Relaxed structures: GeSi2

One point defect at a time was put into GeSi2: Si vacancy (site 3 of 8); Si vacancy (site 8 of 8); Ge vacancy (site 3 of 4). The perfect cell has 48 atoms. Its lattice was held, and the atoms relaxed.

GeSi2 (P3m1), relaxed in LDA (GPAW):
{"group": "P3m1", "cell": {"a": 3.873, "c": 18.96}, "sites": [["Ge", "1a", 0, 0, 0.1252], ["Ge", "1a", 0, 0, 0.7489], ["Ge", "1b", "1/3", "2/3", 0.4171], ["Ge", "1b", "1/3", "2/3", 0.9171], ["Si", "1a", 0, 0, 0.2514], ["Si", "1a", 0, 0, 0.6228], ["Si", "1b", "1/3", "2/3", 0.2909], ["Si", "1b", "1/3", "2/3", 0.7914], ["Si", "1c", "2/3", "1/3", 0.0826], ["Si", "1c", "2/3", "1/3", 0.4598], ["Si", "1c", "2/3", "1/3", 0.583], ["Si", "1c", "2/3", "1/3", 0.9598]]}

A neutral Si vacancy (site 3 of 8) in GeSi2 (P3m1), 48-atom cell, relaxed in LDA (GPAW):
{"group": "P3m1", "cell": {"a": 7.747, "c": 18.96}, "sites": [["Ge", "1a", 0, 0, 0.1617], ["Ge", "1a", 0, 0, 0.7483], ["Ge", "1c", "2/3", "1/3", 0.4144], ["Ge", "1c", "2/3", "1/3", 0.9269], ["Ge", "3d", 0.1642, 0.3284, 0.4096], ["Ge", "3d", 0.1663, 0.3325, 0.9183], ["Ge", "3d", 0.5009, 0.0019, 0.7496], ["Ge", "3d", 0.5014, 0.0029, 0.1236], ["Si", "1a", 0, 0, 0.6214], ["Si", "1b", "1/3", "2/3", 0.0833], ["Si", "1b", "1/3", "2/3", 0.4527], ["Si", "1b", "1/3", "2/3", 0.5796], ["Si", "1b", "1/3", "2/3", 0.9605], ["Si", "1c", "2/3", "1/3", 0.2879], ["Si", "1c", "2/3", "1/3", 0.7965], ["Si", "3d", 0.001, 0.5005, 0.249], ["Si", "3d", 0.1603, 0.3207, 0.2814], ["Si", "3d", 0.1663, 0.3327, 0.7918], ["Si", "3d", 0.3146, 0.1573, 0.0906], ["Si", "3d", 0.325, 0.1625, 0.9656], ["Si", "3d", 0.3323, 0.1661, 0.4565], ["Si", "3d", 0.3329, 0.1664, 0.5808], ["Si", "3d", 0.5002, 0.0003, 0.6215]]}

A neutral Si vacancy (site 8 of 8) in GeSi2 (P3m1), 48-atom cell, relaxed in LDA (GPAW):
{"group": "P3m1", "cell": {"a": 7.747, "c": 18.96}, "sites": [["Ge", "1a", 0, 0, 0.1237], ["Ge", "1a", 0, 0, 0.7591], ["Ge", "1c", "2/3", "1/3", 0.4127], ["Ge", "1c", "2/3", "1/3", 0.9203], ["Ge", "3d", 0.0013, 0.5006, 0.7522], ["Ge", "3d", 0.0183, 0.5091, 0.1164], ["Ge", "3d", 0.167, 0.334, 0.4164], ["Ge", "3d", 0.1808, 0.3616, 0.9286], ["Si", "1a", 0, 0, 0.25], ["Si", "1a", 0, 0, 0.6279], ["Si", "1b", "1/3", "2/3", 0.0453], ["Si", "1b", "1/3", "2/3", 0.4601], ["Si", "1b", "1/3", "2/3", 0.5843], ["Si", "1c", "2/3", "1/3", 0.2818], ["Si", "1c", "2/3", "1/3", 0.7942], ["Si", "3d", 0.0005, 0.5002, 0.6249], ["Si", "3d", 0.0072, 0.5036, 0.2454], ["Si", "3d", 0.1671, 0.3341, 0.2891], ["Si", "3d", 0.1704, 0.3408, 0.7999], ["Si", "3d", 0.331, 0.1655, 0.9608], ["Si", "3d", 0.3327, 0.1664, 0.5846], ["Si", "3d", 0.3344, 0.1672, 0.4592], ["Si", "3d", 0.3359, 0.1679, 0.0828]]}

A neutral Ge vacancy (site 3 of 4) in GeSi2 (P3m1), 48-atom cell, relaxed in LDA (GPAW):
{"group": "P3m1", "cell": {"a": 7.747, "c": 18.96}, "sites": [["Ge", "1a", 0, 0, 0.1243], ["Ge", "1c", "2/3", "1/3", 0.4261], ["Ge", "1c", "2/3", "1/3", 0.9147], ["Ge", "3d", 0.0006, 0.5003, 0.1236], ["Ge", "3d", 0.0032, 0.5016, 0.7486], ["Ge", "3d", 0.1633, 0.3266, 0.9088], ["Ge", "3d", 0.1663, 0.3327, 0.4189], ["Si", "1a", 0, 0, 0.2513], ["Si", "1a", 0, 0, 0.6541], ["Si", "1b", "1/3", "2/3", 0.0773], ["Si", "1b", "1/3", "2/3", 0.4612], ["Si", "1b", "1/3", "2/3", 0.5846], ["Si", "1b", "1/3", "2/3", 0.9503], ["Si", "1c", "2/3", "1/3", 0.2952], ["Si", "1c", "2/3", "1/3", 0.7885], ["Si", "3d", 0.1511, 0.3021, 0.7802], ["Si", "3d", 0.1664, 0.3329, 0.2917], ["Si", "3d", 0.3193, 0.1596, 0.5914], ["Si", "3d", 0.326, 0.163, 0.4658], ["Si", "3d", 0.3319, 0.1659, 0.9566], ["Si", "3d", 0.3325, 0.1662, 0.0805], ["Si", "3d", 0.5005, 0.001, 0.2519], ["Si", "3d", 0.5011, 0.0021, 0.623]]}
